Relaxed structures: Sc5RuAu4

Films of Sc5RuAu4 were cut with (110) or (101) faces. Each has the bulk's composition, and bare surfaces. Indices refer to the conventional cell of the ordered crystal (P4/mmm). On the cubic axes of the simpler crystal in which Ru and Au aren't told apart, (110) is of the type {110} and (101) is of the type {510}. The in-plane lattice was held at the bulk's, and all atoms relaxed.

The (110) surface of Sc5RuAu4 (P4/mmm), 9.3 Å film, relaxed in r2SCAN:
40
Lattice="16.9963 0 0 0 4.6948 0 0 0 19.9762" pbc="T T F"
Sc 0 2.347 6.288
Sc 3.467 2.347 6.398
Sc 13.53 2.347 6.398
Au 1.71 0 6.59
Au 15.286 0 6.59
Sc 6.981 2.347 6.575
Sc 10.016 2.347 6.575
Au 5.192 0 6.651
Au 11.804 0 6.651
Ru 8.498 0 6.763
Au 1.663 2.347 8.597
Au 15.333 2.347 8.597
Sc 0 0 8.833
Sc 3.403 0 8.822
Sc 13.594 0 8.822
Au 5.119 2.347 8.778
Ru 8.498 2.347 8.841
Au 11.878 2.347 8.778
Sc 6.957 0 8.865
Sc 10.039 0 8.865
Ru 8.498 0 11.135
Sc 0 2.347 11.143
Sc 6.957 2.347 11.111
Sc 10.039 2.347 11.111
Au 5.119 0 11.198
Au 11.878 0 11.198
Sc 3.403 2.347 11.154
Sc 13.594 2.347 11.154
Au 1.663 0 11.379
Au 15.333 0 11.379
Ru 8.498 2.347 13.213
Au 5.192 2.347 13.325
Au 11.804 2.347 13.325
Sc 6.981 0 13.401
Sc 10.016 0 13.401
Au 1.71 2.347 13.386
Au 15.286 2.347 13.386
Sc 3.467 0 13.579
Sc 13.53 0 13.579
Sc 0 0 13.688

The (110) surface of Sc5RuAu4 (P4/mmm), 9.3 Å film, relaxed in PBEsol:
40
Lattice="16.8896 0 0 0 4.6508 0 0 0 19.9762" pbc="T T F"
Sc 0 2.325 6.302
Sc 3.455 2.325 6.411
Sc 13.435 2.325 6.411
Au 1.696 0 6.626
Au 15.193 0 6.626
Sc 6.942 2.325 6.594
Sc 9.947 2.325 6.594
Au 5.16 0 6.686
Au 11.73 0 6.686
Ru 8.445 0 6.797
Au 1.656 2.325 8.592
Au 15.234 2.325 8.592
Sc 3.38 0 8.836
Sc 13.509 0 8.836
Au 5.088 2.325 8.779
Ru 8.445 2.325 8.846
Au 11.802 2.325 8.779
Sc 0 0 8.85
Sc 6.912 0 8.879
Sc 9.977 0 8.879
Ru 8.445 0 11.13
Sc 0 2.325 11.126
Sc 3.38 2.325 11.14
Sc 6.912 2.325 11.098
Sc 9.977 2.325 11.098
Sc 13.509 2.325 11.14
Au 5.088 0 11.198
Au 11.802 0 11.198
Au 1.656 0 11.384
Au 15.234 0 11.384
Ru 8.445 2.325 13.179
Au 5.16 2.325 13.29
Au 11.73 2.325 13.29
Sc 6.942 0 13.382
Sc 9.947 0 13.382
Au 1.696 2.325 13.35
Au 15.193 2.325 13.35
Sc 3.455 0 13.565
Sc 13.435 0 13.565
Sc 0 0 13.674

The (101) surface of Sc5RuAu4 (P4/mmm), 12.9 Å film, relaxed in r2SCAN:
40
Lattice="17.3174 0 0 0 3.3197 0 0 0 25.3375" pbc="T T F"
Au 1.727 1.66 6.462
Sc 9.459 0 6.702
Au 5.09 1.66 7.224
Sc 13.285 0 7.327
Sc 17.022 0 7.593
Ru 8.08 1.66 8.01
Sc 3 0 8.258
Au 11.226 1.66 8.299
Au 15.035 1.66 8.662
Sc 6.294 0 9.139
Au 0.617 1.66 9.753
Sc 9.306 0 9.869
Sc 12.737 0 10.405
Au 4.208 1.66 10.429
Sc 15.942 0 10.958
Ru 7.429 1.66 11.097
Sc 2.115 0 11.516
Au 10.776 1.66 11.781
Sc 5.586 0 12.348
Au 13.993 1.66 12.516
Au 0.161 1.66 12.822
Sc 8.569 0 12.99
Au 3.379 1.66 13.556
Sc 12.04 0 13.822
Ru 6.726 1.66 14.24
Sc 15.53 0 14.38
Sc 1.418 0 14.932
Au 9.947 1.66 14.909
Sc 4.848 0 15.469
Au 13.538 1.66 15.585
Sc 7.861 0 16.199
Au 16.437 1.66 16.675
Au 2.928 1.66 17.039
Sc 11.155 0 17.079
Ru 6.075 1.66 17.327
Sc 14.45 0 17.744
Sc 0.869 0 18.01
Au 9.065 1.66 18.113
Sc 4.696 0 18.635
Au 12.427 1.66 18.876

The (101) surface of Sc5RuAu4 (P4/mmm), 12.9 Å film, relaxed in PBEsol:
40
Lattice="17.2067 0 0 0 3.2886 0 0 0 25.3375" pbc="T T F"
Au 1.737 1.644 6.526
Sc 9.39 0 6.75
Au 5.043 1.644 7.273
Sc 13.188 0 7.37
Sc 16.913 0 7.615
Ru 8.015 1.644 8.054
Sc 2.978 0 8.315
Au 11.131 1.644 8.361
Au 14.934 1.644 8.707
Sc 6.233 0 9.171
Au 0.619 1.644 9.762
Sc 9.231 0 9.894
Sc 12.655 0 10.411
Au 4.169 1.644 10.464
Sc 15.838 0 10.967
Ru 7.37 1.644 11.111
Sc 2.095 0 11.541
Au 10.709 1.644 11.782
Sc 5.546 0 12.359
Au 13.919 1.644 12.517
Au 0.146 1.644 12.82
Sc 8.518 0 12.978
Au 3.355 1.644 13.556
Sc 11.969 0 13.797
Ru 6.694 1.644 14.226
Sc 15.433 0 14.371
Sc 1.409 0 14.926
Au 9.895 1.644 14.873
Sc 4.833 0 15.443
Au 13.446 1.644 15.575
Sc 7.831 0 16.166
Au 16.336 1.644 16.631
Sc 11.086 0 17.022
Au 2.933 1.644 16.976
Ru 6.049 1.644 17.284
Sc 14.358 0 17.723
Sc 0.876 0 17.967
Au 9.021 1.644 18.065
Sc 4.674 0 18.587
Au 12.327 1.644 18.811
